Relaxed structures: Sr2TiPbO6

In Sr2TiPbO6, every Sr atom was replaced by Ca or Ba. Each began in the structure of Sr2TiPbO6, and the atoms and the lattice relaxed within its symmetry.

Ca2TiPbO6 (P4/mmm), held on the lattice of Sr2TiPbO6, relaxed in PBEsol (VASP):
{"group": "P4/mmm", "cell": {"a": 4.078, "c": 8.109}, "sites": [["Ca", "2h", 0.5, 0.5, 0.2227], ["O", "2e", 0, 0.5, 0.5], ["O", "2f", 0, 0.5, 0], ["O", "2g", 0, 0, 0.2315], ["Pb", "1b", 0, 0, 0.5], ["Ti", "1a", 0, 0, 0]]}
